Relaxed structures: Sc3MnAl3Si2

Films of Sc3MnAl3Si2 with (10-10) faces were cut to different thicknesses. Each has the bulk's composition, and bare surfaces. Indices refer to the conventional cell of the ordered crystal (P-62m). The in-plane lattice was held at the bulk's, and all atoms relaxed.

Sc3MnAl3Si2 (P-62m), spin-polarized, not the ground state, relaxed in PBEsol:
{"group": "P-62m", "cell": {"a": 6.569, "c": 3.968}, "sites": [["Al", "3g", 0, 0.7608, 0.5], ["Mn", "1a", 0, 0, 0], ["Sc", "3f", 0, 0.4173, 0], ["Si", "2d", "1/3", "2/3", 0.5]]}

The (10-10) surface of Sc3MnAl3Si2 (P-62m), 5.7 Å film, spin-polarized, not the ground state, relaxed in r2SCAN:
9
Lattice="6.602 0 0 0 4.0416 0 0 0 17.7483" pbc="T T F"
Sc 4.763 0 6.612
Si 6.549 2.021 6.876
Al 2.436 2.021 7.483
Sc 0.519 0 8.874
Mn 3.325 0 8.874
Al 4.971 2.021 8.874
Al 2.436 2.021 10.265
Si 6.549 2.021 10.872
Sc 4.763 0 11.136

The (10-10) surface of Sc3MnAl3Si2 (P-62m), 5.7 Å film, spin-polarized, not the ground state, relaxed in PBEsol:
9
Lattice="6.5689 0 0 0 3.9686 0 0 0 17.7483" pbc="T T F"
Sc 4.719 0 6.659
Si 6.523 1.984 6.879
Al 2.416 1.984 7.534
Sc 0.533 0 8.874
Mn 3.338 0 8.874
Al 4.942 1.984 8.874
Al 2.416 1.984 10.215
Si 6.523 1.984 10.869
Sc 4.719 0 11.089

The (10-10) surface of Sc3MnAl3Si2 (P-62m), 11.4 Å film, spin-polarized, not the ground state, relaxed in r2SCAN:
18
Lattice="6.602 0 0 0 4.0416 0 0 0 23.438" pbc="T T F"
Sc 4.725 0 6.592
Si 6.535 2.021 6.877
Al 2.451 2.021 7.469
Sc 0.529 0 8.785
Al 4.926 2.021 8.84
Mn 3.318 0 8.894
Al 2.504 2.021 10.232
Si 0.004 2.021 10.763
Sc 4.717 0 11.291
Sc 1.416 0 12.147
Si 3.305 2.021 12.675
Al 5.805 2.021 13.205
Mn 0.017 0 14.544
Al 1.625 2.021 14.598
Sc 3.83 0 14.653
Al 5.752 2.021 15.968
Si 3.234 2.021 16.561
Sc 1.424 0 16.846

The (10-10) surface of Sc3MnAl3Si2 (P-62m), 11.4 Å film, spin-polarized, not the ground state, relaxed in PBEsol:
18
Lattice="6.5689 0 0 0 3.9686 0 0 0 23.438" pbc="T T F"
Sc 4.71 0 6.682
Si 6.501 1.984 6.91
Al 2.387 1.984 7.562
Sc 0.556 0 8.825
Mn 3.293 0 8.829
Al 4.886 1.984 8.873
Al 2.532 1.984 10.236
Si 0.022 1.984 10.776
Sc 4.674 0 11.237
Sc 1.389 0 12.201
Si 3.307 1.984 12.662
Al 5.816 1.984 13.202
Mn 0.008 0 14.608
Sc 3.84 0 14.613
Al 1.602 1.984 14.565
Al 5.671 1.984 15.876
Si 3.216 1.984 16.528
Sc 1.425 0 16.756

The (10-10) surface of Sc3MnAl3Si2 (P-62m), 17.1 Å film, spin-polarized, not the ground state, relaxed in r2SCAN:
27
Lattice="6.602 0 0 0 4.0416 0 0 0 29.1277" pbc="T T F"
Sc 4.718 0 6.582
Si 6.53 2.021 6.861
Al 2.447 2.021 7.455
Sc 0.527 0 8.768
Al 4.92 2.021 8.824
Mn 3.311 0 8.886
Al 2.5 2.021 10.215
Si 0.005 2.021 10.743
Sc 4.707 0 11.263
Sc 1.407 0 12.15
Si 3.311 2.021 12.66
Al 5.832 2.021 13.17
Sc 3.832 0 14.564
Mn 6.579 0 14.564
Al 1.585 2.021 14.564
Al 5.832 2.021 15.958
Si 3.311 2.021 16.468
Sc 1.407 0 16.978
Sc 4.707 0 17.864
Si 0.005 2.021 18.385
Al 2.5 2.021 18.913
Mn 3.311 0 20.241
Al 4.92 2.021 20.304
Sc 0.527 0 20.359
Al 2.447 2.021 21.673
Si 6.53 2.021 22.267
Sc 4.718 0 22.546

The (10-10) surface of Sc3MnAl3Si2 (P-62m), 17.1 Å film, spin-polarized, not the ground state, relaxed in PBEsol:
27
Lattice="6.5689 0 0 0 3.9686 0 0 0 29.1277" pbc="T T F"
Sc 4.694 0 6.678
Si 6.489 1.984 6.904
Al 2.381 1.984 7.556
Sc 0.542 0 8.819
Mn 3.281 0 8.841
Al 4.878 1.984 8.87
Al 2.518 1.984 10.231
Si 0.013 1.984 10.768
Sc 4.671 0 11.237
Sc 1.387 0 12.188
Si 3.305 1.984 12.664
Al 5.806 1.984 13.192
Mn 0.021 0 14.564
Sc 3.853 0 14.564
Al 1.593 1.984 14.564
Al 5.806 1.984 15.935
Si 3.305 1.984 16.464
Sc 1.387 0 16.94
Sc 4.671 0 17.891
Si 0.013 1.984 18.36
Al 2.518 1.984 18.897
Sc 0.542 0 20.309
Mn 3.281 0 20.286
Al 4.878 1.984 20.257
Al 2.381 1.984 21.571
Si 6.489 1.984 22.223
Sc 4.694 0 22.45

The (10-10) surface of Sc3MnAl3Si2 (P-62m), 22.8 Å film, spin-polarized, not the ground state, relaxed in r2SCAN:
36
Lattice="6.602 0 0 0 4.0416 0 0 0 34.8173" pbc="T T F"
Sc 4.718 0 6.569
Si 6.529 2.021 6.846
Al 2.446 2.021 7.44
Sc 0.526 0 8.754
Al 4.921 2.021 8.812
Mn 3.311 0 8.872
Al 2.498 2.021 10.201
Si 0.003 2.021 10.732
Sc 4.71 0 11.254
Sc 1.404 0 12.135
Si 3.313 2.021 12.644
Al 5.835 2.021 13.168
Sc 3.832 0 14.548
Al 1.584 2.021 14.539
Mn 6.586 0 14.574
Al 5.81 2.021 15.942
Si 3.304 2.021 16.45
Sc 1.391 0 16.946
Sc 4.692 0 17.872
Si 0.003 2.021 18.367
Al 2.509 2.021 18.875
Mn 3.285 0 20.244
Sc 0.531 0 20.27
Al 4.885 2.021 20.279
Al 2.534 2.021 21.65
Si 0.012 2.021 22.173
Sc 4.705 0 22.682
Sc 1.409 0 23.564
Si 3.304 2.021 24.086
Al 5.799 2.021 24.616
Mn 0.01 0 25.946
Al 1.62 2.021 26.006
Sc 3.827 0 26.063
Al 5.747 2.021 27.377
Si 3.228 2.021 27.971
Sc 1.417 0 28.249

The (10-10) surface of Sc3MnAl3Si2 (P-62m), 22.8 Å film, spin-polarized, not the ground state, relaxed in PBEsol:
36
Lattice="6.5689 0 0 0 3.9686 0 0 0 34.8173" pbc="T T F"
Sc 4.689 0 6.684
Si 6.485 1.984 6.91
Al 2.376 1.984 7.563
Sc 0.538 0 8.823
Mn 3.278 0 8.846
Al 4.873 1.984 8.875
Al 2.513 1.984 10.234
Si 0.008 1.984 10.774
Sc 4.666 0 11.239
Sc 1.38 0 12.192
Si 3.3 1.984 12.665
Al 5.804 1.984 13.2
Mn 0.012 0 14.585
Sc 3.844 0 14.56
Al 1.585 1.984 14.562
Al 5.796 1.984 15.933
Si 3.299 1.984 16.455
Sc 1.389 0 16.943
Sc 4.674 0 17.875
Si 0.015 1.984 18.362
Al 2.512 1.984 18.885
Mn 3.296 0 20.232
Sc 0.559 0 20.257
Al 4.869 1.984 20.255
Al 2.519 1.984 21.617
Si 0.016 1.984 22.153
Sc 4.664 0 22.625
Sc 1.382 0 23.579
Si 3.293 1.984 24.043
Al 5.798 1.984 24.583
Al 1.588 1.984 25.942
Sc 3.822 0 25.995
Mn 6.562 0 25.971
Al 5.661 1.984 27.254
Si 3.201 1.984 27.907
Sc 1.405 0 28.133
